Relaxed structures: CuSiSb2

In CuSiSb2, every Cu atom was replaced by Mg, Cd, Sn or Hg. Each began in the structure of CuSiSb2, and the atoms and the lattice relaxed within its symmetry.

MgSiSb2 (P4/mmm), unstable to distortion according to a learned potential, relaxed in PBEsol (GPAW) (doubtful):
{"group": "P4/mmm", "cell": {"a": 3.636, "c": 6.665}, "sites": [["Mg", "1b", 0, 0, 0.5], ["Sb", "2h", 0.5, 0.5, 0.235], ["Si", "1a", 0, 0, 0]]}

CdSiSb2 (P4/mmm), unstable to distortion according to a learned potential, relaxed in PBEsol (GPAW):
{"group": "P4/mmm", "cell": {"a": 3.455, "c": 7.546}, "sites": [["Cd", "1b", 0, 0, 0.5], ["Sb", "2h", 0.5, 0.5, 0.2171], ["Si", "1a", 0, 0, 0]]}

CdSiSb2 (P4/mmm), held on the lattice of CuSiSb2, relaxed in PBEsol (GPAW):
{"group": "P4/mmm", "cell": {"a": 3.267, "c": 7.302}, "sites": [["Cd", "1b", 0, 0, 0.5], ["Sb", "2h", 0.5, 0.5, 0.2246], ["Si", "1a", 0, 0, 0]]}
